Relaxed structures: Ti4CdAlC2

Films of Ti4CdAlC2 with (11-20) faces were cut to different thicknesses. Each has the bulk's composition, and bare surfaces. The in-plane lattice was held at the bulk's, and all atoms relaxed.

Ti4CdAlC2 (P-6m2), relaxed in PBEsol (Quantum ESPRESSO):
{"group": "P-6m2", "cell": {"a": 3.049, "c": 13.99}, "sites": [["Al", "1a", 0, 0, 0], ["C", "2h", "1/3", "2/3", 0.2437], ["Cd", "1f", "2/3", "1/3", 0.5], ["Ti", "2g", 0, 0, 0.3236], ["Ti", "2i", "2/3", "1/3", 0.162]]}

The (11-20) surface of Ti4CdAlC2 (P-6m2), 4.6 Å film, relaxed in PBEsol (Quantum ESPRESSO):
24
Lattice="13.9902 0 0 0 5.2806 0 0 0 16.0501" pbc="T T F"
Ti 4.52 0.761 6.633
Ti 9.471 0.761 6.633
Cd 6.995 2.474 6.559
Ti 2.222 2.773 6.649
Ti 11.768 2.773 6.649
C 3.441 4.381 6.56
C 10.549 4.381 6.56
Al 0 1.028 6.665
Ti 2.257 0.009 8.025
Ti 11.733 0.009 8.025
C 3.402 1.779 8.025
C 10.588 1.779 8.025
Ti 4.559 3.525 8.025
Ti 9.431 3.525 8.025
Al 0 3.69 8.025
Cd 6.995 5.104 8.025
Ti 4.52 0.761 9.417
Ti 9.471 0.761 9.417
Al 0 1.028 9.385
Ti 2.222 2.773 9.401
Ti 11.768 2.773 9.401
Cd 6.995 2.474 9.491
C 3.441 4.381 9.49
C 10.549 4.381 9.49

The (11-20) surface of Ti4CdAlC2 (P-6m2), 6.1 Å film, relaxed in PBEsol (Quantum ESPRESSO):
32
Lattice="13.9902 0 0 0 5.2806 0 0 0 17.5751" pbc="T T F"
Ti 4.496 0.725 6.561
Ti 9.494 0.725 6.561
Ti 2.277 2.754 6.581
Ti 11.713 2.754 6.581
C 3.396 4.388 6.571
C 10.594 4.388 6.571
Cd 6.995 2.442 6.775
Al 0 1.137 6.93
Cd 6.995 5.123 7.801
C 3.43 1.764 7.938
C 10.561 1.764 7.938
Al 0 3.667 7.903
Ti 4.535 3.549 8.069
Ti 9.455 3.549 8.069
Ti 2.26 5.279 8.077
Ti 11.73 5.279 8.077
Ti 4.535 0.908 9.506
Ti 9.455 0.908 9.506
Ti 2.26 2.639 9.498
Ti 11.73 2.639 9.498
C 3.43 4.404 9.637
C 10.561 4.404 9.637
Al 0 1.026 9.672
Cd 6.995 2.483 9.775
Al 0 3.777 10.646
Cd 6.995 5.083 10.8
Ti 2.277 0.114 10.994
Ti 11.713 0.114 10.994
C 3.396 1.747 11.005
C 10.594 1.747 11.005
Ti 4.496 3.365 11.014
Ti 9.494 3.365 11.014

The (11-20) surface of Ti4CdAlC2 (P-6m2), 7.6 Å film, relaxed in PBEsol (Quantum ESPRESSO):
40
Lattice="13.9902 0 0 0 5.2806 0 0 0 19.1001" pbc="T T F"
Ti 4.529 0.733 6.562
Ti 9.461 0.733 6.562
Cd 6.995 2.485 6.576
Ti 2.265 2.761 6.631
Ti 11.725 2.761 6.631
C 3.431 4.384 6.567
C 10.559 4.384 6.567
Al 0 1.089 6.905
Ti 2.292 0 8.045
Ti 11.698 0 8.045
C 3.451 1.762 7.957
C 10.539 1.762 7.957
Ti 4.568 3.527 8.031
Ti 9.422 3.527 8.031
Cd 6.995 5.198 7.981
Al 0 3.636 8.092
Al 0 0.891 9.55
Ti 4.55 0.896 9.55
Ti 9.44 0.896 9.55
Ti 2.289 2.637 9.55
Cd 6.995 2.577 9.55
Ti 11.701 2.637 9.55
C 3.451 4.394 9.55
C 10.539 4.394 9.55
Al 0 3.636 11.008
Ti 2.292 0 11.055
Ti 11.698 0 11.055
C 3.451 1.762 11.144
C 10.539 1.762 11.144
Ti 4.568 3.527 11.069
Ti 9.422 3.527 11.069
Cd 6.995 5.198 11.12
Al 0 1.089 12.195
Ti 4.529 0.733 12.538
Ti 9.461 0.733 12.538
Cd 6.995 2.485 12.524
Ti 2.265 2.761 12.469
Ti 11.725 2.761 12.469
C 3.431 4.384 12.533
C 10.559 4.384 12.533
